Relaxed structures: HfTiS4

In HfTiS4, every S atom was replaced by O, Se or Te. Each began in the structure of HfTiS4, and the atoms and the lattice relaxed within its symmetry.

HfTiS4 (Pmn21), relaxed in PBEsol (our DFT code):
{"group": "Pmn2_1", "cell": {"a": 4.906, "b": 4.962, "c": 10.461}, "sites": [["Hf", "2a", 0, 0.7499, 0.6211], ["S", "2a", 0, 0.2297, 0.1023], ["S", "2a", 0, 0.2537, 0.6512], ["S", "2a", 0, 0.7475, 0.3865], ["S", "2a", 0, 0.7585, 0.8643], ["Ti", "2a", 0, 0.3079, 0.8746]]}

HfTiS4 (Pmn21), relaxed in LDA (SIESTA):
{"group": "Pmn2_1", "cell": {"a": 4.878, "b": 4.927, "c": 10.063}, "sites": [["Hf", "2a", 0, 0.7569, 0.6222], ["S", "2a", 0, 0.2251, 0.1105], ["S", "2a", 0, 0.2581, 0.6419], ["S", "2a", 0, 0.7467, 0.3793], ["S", "2a", 0, 0.7563, 0.8716], ["Ti", "2a", 0, 0.2998, 0.8745]]}

HfTiO4 (Pmn21), relaxed in r2SCAN (our DFT code):
{"group": "Pmn2_1", "cell": {"a": 3.892, "b": 3.918, "c": 10.038}, "sites": [["Hf", "2a", 0, 0.7571, 0.6246], ["O", "2a", 0, 0.2508, 0.0711], ["O", "2a", 0, 0.2555, 0.6793], ["O", "2a", 0, 0.7409, 0.4116], ["O", "2a", 0, 0.7512, 0.8389], ["Ti", "2a", 0, 0.2877, 0.8746]]}

HfTiO4 (Pmn21), relaxed in PBEsol (our DFT code):
{"group": "Pmn2_1", "cell": {"a": 3.883, "b": 3.909, "c": 10.013}, "sites": [["Hf", "2a", 0, 0.7576, 0.6246], ["O", "2a", 0, 0.2491, 0.071], ["O", "2a", 0, 0.2563, 0.6793], ["O", "2a", 0, 0.7397, 0.4115], ["O", "2a", 0, 0.7527, 0.839], ["Ti", "2a", 0, 0.2885, 0.8746]]}

HfTiSe4 (Pmn21), relaxed in PBEsol (our DFT code):
{"group": "Pmn2_1", "cell": {"a": 5.153, "b": 5.207, "c": 10.6}, "sites": [["Hf", "2a", 0, 0.7421, 0.6199], ["Se", "2a", 0, 0.227, 0.1134], ["Se", "2a", 0, 0.2487, 0.6421], ["Se", "2a", 0, 0.7528, 0.3769], ["Se", "2a", 0, 0.7586, 0.8714], ["Ti", "2a", 0, 0.3028, 0.8763]]}

HfTiTe4 (I-4m2), unstable to distortion according to a learned potential, relaxed in PBEsol (our DFT code):
{"group": "I-4m2", "cell": {"a": 5.564, "c": 10.827}, "sites": [["Hf", "2b", 0, 0, 0.5], ["Te", "4e", 0, 0, 0.2387], ["Te", "4f", 0, 0.5, 0.0048], ["Ti", "2d", 0, 0.5, 0.75]]}

HfTiTe4 (I-4m2), unstable to distortion according to a learned potential, relaxed in LDA (SIESTA):
{"group": "I-4m2", "cell": {"a": 5.54, "c": 10.618}, "sites": [["Hf", "2b", 0, 0, 0.5], ["Te", "4e", 0, 0, 0.2348], ["Te", "4f", 0, 0.5, 0.0095], ["Ti", "2d", 0, 0.5, 0.75]]}

HfTiSe4 (Pmn21), held on the lattice of HfTiS4, relaxed in r2SCAN (our DFT code):
{"group": "Pmn2_1", "cell": {"a": 4.935, "b": 5.021, "c": 10.804}, "sites": [["Hf", "2a", 0, 0.7305, 0.6217], ["Se", "2a", 0, 0.2168, 0.1102], ["Se", "2a", 0, 0.241, 0.6433], ["Se", "2a", 0, 0.7526, 0.8684], ["Se", "2a", 0, 0.7649, 0.3797], ["Ti", "2a", 0, 0.279, 0.8767]]}

HfTiSe4 (Pmn21), held on the lattice of HfTiS4, relaxed in PBEsol (our DFT code):
{"group": "Pmn2_1", "cell": {"a": 4.906, "b": 4.962, "c": 10.459}, "sites": [["Hf", "2a", 0, 0.7217, 0.6193], ["Se", "2a", 0, 0.2047, 0.1205], ["Se", "2a", 0, 0.2331, 0.636], ["Se", "2a", 0, 0.7474, 0.8742], ["Se", "2a", 0, 0.7651, 0.3703], ["Ti", "2a", 0, 0.2635, 0.8796]]}
